LuLa6Ni3 (P63mc)

The starting structure is that of La7Pt3 (P63mc), with Pt replaced by Ni, and the La on one of its sites replaced by Lu.

VASP relaxed the atoms and the lattice in PBE, with PBE PAW potentials (Ni_pv, La, Lu_3), a 520 eV cutoff, Gaussian smearing of 0.1 eV and 3×3×4 k-points along the computed cell's own vectors. The spins are collinear and spin–orbit coupling is left out, so no moment has an orbital part. An atom's moment is the part within a sphere round it, so the atoms' moments needn't add up to the cell's.

Computing times, on virtual CPUs of a shared server
Method | k-points | Work | Runs | Total CPU time
PBE (VASP) | 3×3×4 | 1 cell of 20 atoms, relaxed | 5 | 22 h
A total includes any relaxation, mostly from another method's geometry, and further runs for band edges, spin states, other properties or references, whose cells and meshes can differ.

The PBE formation energy is against the pure elements, each relaxed by the same method, and has no fitted corrections. In a test on known compounds, such values lay typically 0.05 eV per atom from measured enthalpies, and over 0.18 in one case of ten. It doesn't show whether the crystal is stable against other compounds.

The crystal is hexagonal (P63mc). Its 20-atom cell in JSON:
{"lattice_angstrom": [[10.0256, 0.0, 0.0], [-5.0128, 8.6824, 0.0], [0.0, 0.0, 6.3573]], "species": ["Ni", "Ni", "Ni", "Ni", "Ni", "Ni", "La", "La", "La", "La", "La", "La", "La", "La", "La", "La", "La", "La", "Lu", "Lu"], "fractional": [[0.6176, 0.8088, 0.1838], [0.1912, 0.3824, 0.1838], [0.1912, 0.8088, 0.1838], [0.3824, 0.1912, 0.6838], [0.8088, 0.6176, 0.6838], [0.8088, 0.1912, 0.6838], [0.2575, 0.1287, 0.2631], [0.8713, 0.7425, 0.2631], [0.8713, 0.1287, 0.2631], [0.7425, 0.8713, 0.7631], [0.1287, 0.2575, 0.7631], [0.1287, 0.8713, 0.7631], [0.0806, 0.5403, 0.4299], [0.4597, 0.9194, 0.4299], [0.4597, 0.5403, 0.4299], [0.9194, 0.4597, 0.9299], [0.5403, 0.0806, 0.9299], [0.5403, 0.4597, 0.9299], [0.6667, 0.3333, 0.4625], [0.3333, 0.6667, 0.9625]]}

Spin moments in μB, in the same order of atoms:
PBE: 0.00 0.00 0.00 0.00 0.00 0.00 0.00 0.00 0.00 0.00 0.00 0.00 0.00 0.00 0.00 0.00 0.00 0.00 0.00 0.00

Net spin moment of the 20-atom cell: PBE gives 0.00 μB
Formation energy: PBE gives −0.249 eV/atom
Volume: PBE gives 27.67 Å³ per atom

In PBE the state given has no atom with a moment of 0.1 μB or more, and no gap or one of under 0.1 eV. Its spins started with sizes of 1.5 μB on Ni. The crystal was first relaxed from a start with parallel spins, and two other patterns of signs were then tried at that geometry. Both ended with much the same moments as the first. An order that wasn't tried may lie lower. The relaxation kept the symmetry of the atoms and their starting spins. Any distortions of under 0.02 Å were then averaged out.